Relaxed structures: ScZnIn

In ScZnIn, every Zn atom was replaced by Al or Cu. Each began in the structure of ScZnIn, and the atoms and the lattice relaxed within its symmetry.

ScZnIn (F-43m), relaxed in PBEsol (our DFT code):
{"group": "F-43m", "cell": {"a": 6.288}, "sites": [["In", "4b", 0, 0, 0.5], ["Sc", "4a", 0, 0, 0], ["Zn", "4c", 0.25, 0.25, 0.25]]}

ScZnIn (F-43m), relaxed in WC (Quantum ESPRESSO):
{"group": "F-43m", "cell": {"a": 6.279}, "sites": [["In", "4b", 0, 0, 0.5], ["Sc", "4a", 0, 0, 0], ["Zn", "4c", 0.25, 0.25, 0.25]]}

ScZnIn (F-43m), relaxed in MS-PBEl (VASP):
{"group": "F-43m", "cell": {"a": 6.367}, "sites": [["In", "4b", 0, 0, 0.5], ["Sc", "4a", 0, 0, 0], ["Zn", "4c", 0.25, 0.25, 0.25]]}

ScZnIn (F-43m), relaxed in r2SCAN+rVV10 (VASP):
{"group": "F-43m", "cell": {"a": 6.327}, "sites": [["In", "4b", 0, 0, 0.5], ["Sc", "4a", 0, 0, 0], ["Zn", "4c", 0.25, 0.25, 0.25]]}

ScZnIn (F-43m), relaxed in HSE06 (our DFT code):
{"group": "F-43m", "cell": {"a": 6.372}, "sites": [["In", "4b", 0, 0, 0.5], ["Sc", "4a", 0, 0, 0], ["Zn", "4c", 0.25, 0.25, 0.25]]}

ScZnIn (F-43m), relaxed in HSE12s (our DFT code):
{"group": "F-43m", "cell": {"a": 6.39}, "sites": [["In", "4b", 0, 0, 0.5], ["Sc", "4a", 0, 0, 0], ["Zn", "4c", 0.25, 0.25, 0.25]]}

ScZnIn (F-43m), relaxed in optB88-vdW (SIESTA):
{"group": "F-43m", "cell": {"a": 6.357}, "sites": [["In", "4b", 0, 0, 0.5], ["Sc", "4a", 0, 0, 0], ["Zn", "4c", 0.25, 0.25, 0.25]]}

ScAlIn (F-43m), relaxed in PBEsol (our DFT code):
{"group": "F-43m", "cell": {"a": 6.445}, "sites": [["Al", "4c", 0.25, 0.25, 0.25], ["In", "4b", 0, 0, 0.5], ["Sc", "4a", 0, 0, 0]]}

ScAlIn (F-43m), relaxed in WC (Quantum ESPRESSO):
{"group": "F-43m", "cell": {"a": 6.434}, "sites": [["Al", "4c", 0.25, 0.25, 0.25], ["In", "4b", 0, 0, 0.5], ["Sc", "4a", 0, 0, 0]]}

ScAlIn (F-43m), relaxed in MS-PBEl (VASP):
{"group": "F-43m", "cell": {"a": 6.53}, "sites": [["Al", "4c", 0.25, 0.25, 0.25], ["In", "4b", 0, 0, 0.5], ["Sc", "4a", 0, 0, 0]]}

ScAlIn (F-43m), relaxed in r2SCAN+rVV10 (VASP):
{"group": "F-43m", "cell": {"a": 6.479}, "sites": [["Al", "4c", 0.25, 0.25, 0.25], ["In", "4b", 0, 0, 0.5], ["Sc", "4a", 0, 0, 0]]}

ScAlIn (F-43m), relaxed in HSE06 (our DFT code):
{"group": "F-43m", "cell": {"a": 6.499}, "sites": [["Al", "4c", 0.25, 0.25, 0.25], ["In", "4b", 0, 0, 0.5], ["Sc", "4a", 0, 0, 0]]}

ScAlIn (F-43m), relaxed in HSE12s (our DFT code):
{"group": "F-43m", "cell": {"a": 6.509}, "sites": [["Al", "4c", 0.25, 0.25, 0.25], ["In", "4b", 0, 0, 0.5], ["Sc", "4a", 0, 0, 0]]}

ScAlIn (F-43m), relaxed in optB88-vdW (SIESTA):
{"group": "F-43m", "cell": {"a": 6.541}, "sites": [["Al", "4c", 0.25, 0.25, 0.25], ["In", "4b", 0, 0, 0.5], ["Sc", "4a", 0, 0, 0]]}

ScCuIn (F-43m), relaxed in PBEsol (our DFT code):
{"group": "F-43m", "cell": {"a": 6.195}, "sites": [["Cu", "4c", 0.25, 0.25, 0.25], ["In", "4b", 0, 0, 0.5], ["Sc", "4a", 0, 0, 0]]}

ScCuIn (F-43m), relaxed in WC (Quantum ESPRESSO):
{"group": "F-43m", "cell": {"a": 6.188}, "sites": [["Cu", "4c", 0.25, 0.25, 0.25], ["In", "4b", 0, 0, 0.5], ["Sc", "4a", 0, 0, 0]]}

ScCuIn (F-43m), relaxed in MS-PBEl (VASP):
{"group": "F-43m", "cell": {"a": 6.265}, "sites": [["Cu", "4c", 0.25, 0.25, 0.25], ["In", "4b", 0, 0, 0.5], ["Sc", "4a", 0, 0, 0]]}

ScCuIn (F-43m), relaxed in r2SCAN+rVV10 (VASP):
{"group": "F-43m", "cell": {"a": 6.232}, "sites": [["Cu", "4c", 0.25, 0.25, 0.25], ["In", "4b", 0, 0, 0.5], ["Sc", "4a", 0, 0, 0]]}

ScCuIn (F-43m), relaxed in HSE06 (our DFT code):
{"group": "F-43m", "cell": {"a": 6.279}, "sites": [["Cu", "4c", 0.25, 0.25, 0.25], ["In", "4b", 0, 0, 0.5], ["Sc", "4a", 0, 0, 0]]}

ScCuIn (F-43m), relaxed in HSE12s (our DFT code):
{"group": "F-43m", "cell": {"a": 6.293}, "sites": [["Cu", "4c", 0.25, 0.25, 0.25], ["In", "4b", 0, 0, 0.5], ["Sc", "4a", 0, 0, 0]]}

ScCuIn (F-43m), relaxed in optB88-vdW (SIESTA):
{"group": "F-43m", "cell": {"a": 6.257}, "sites": [["Cu", "4c", 0.25, 0.25, 0.25], ["In", "4b", 0, 0, 0.5], ["Sc", "4a", 0, 0, 0]]}

ScCuIn (F-43m), held on the lattice of ScZnIn, relaxed in r2SCAN (our DFT code):
{"group": "F-43m", "cell": {"a": 6.343}, "sites": [["Cu", "4c", 0.25, 0.25, 0.25], ["In", "4b", 0, 0, 0.5], ["Sc", "4a", 0, 0, 0]]}

ScCuIn (F-43m), held on the lattice of ScZnIn, relaxed in PBEsol (our DFT code):
{"group": "F-43m", "cell": {"a": 6.288}, "sites": [["Cu", "4c", 0.25, 0.25, 0.25], ["In", "4b", 0, 0, 0.5], ["Sc", "4a", 0, 0, 0]]}

ScCuIn (F-43m), held on the lattice of ScZnIn, relaxed in WC (Quantum ESPRESSO):
{"group": "F-43m", "cell": {"a": 6.279}, "sites": [["Cu", "4c", 0.25, 0.25, 0.25], ["In", "4b", 0, 0, 0.5], ["Sc", "4a", 0, 0, 0]]}

ScCuIn (F-43m), held on the lattice of ScZnIn, relaxed in MS-PBEl (VASP):
{"group": "F-43m", "cell": {"a": 6.368}, "sites": [["Cu", "4c", 0.25, 0.25, 0.25], ["In", "4b", 0, 0, 0.5], ["Sc", "4a", 0, 0, 0]]}

ScCuIn (F-43m), held on the lattice of ScZnIn, relaxed in r2SCAN+rVV10 (VASP):
{"group": "F-43m", "cell": {"a": 6.328}, "sites": [["Cu", "4c", 0.25, 0.25, 0.25], ["In", "4b", 0, 0, 0.5], ["Sc", "4a", 0, 0, 0]]}

ScCuIn (F-43m), held on the lattice of ScZnIn, relaxed in HSE06 (our DFT code):
{"group": "F-43m", "cell": {"a": 6.372}, "sites": [["Cu", "4c", 0.25, 0.25, 0.25], ["In", "4b", 0, 0, 0.5], ["Sc", "4a", 0, 0, 0]]}

ScCuIn (F-43m), held on the lattice of ScZnIn, relaxed in HSE12s (our DFT code):
{"group": "F-43m", "cell": {"a": 6.39}, "sites": [["Cu", "4c", 0.25, 0.25, 0.25], ["In", "4b", 0, 0, 0.5], ["Sc", "4a", 0, 0, 0]]}

ScCuIn (F-43m), held on the lattice of ScZnIn, relaxed in optB88-vdW (SIESTA):
{"group": "F-43m", "cell": {"a": 6.357}, "sites": [["Cu", "4c", 0.25, 0.25, 0.25], ["In", "4b", 0, 0, 0.5], ["Sc", "4a", 0, 0, 0]]}
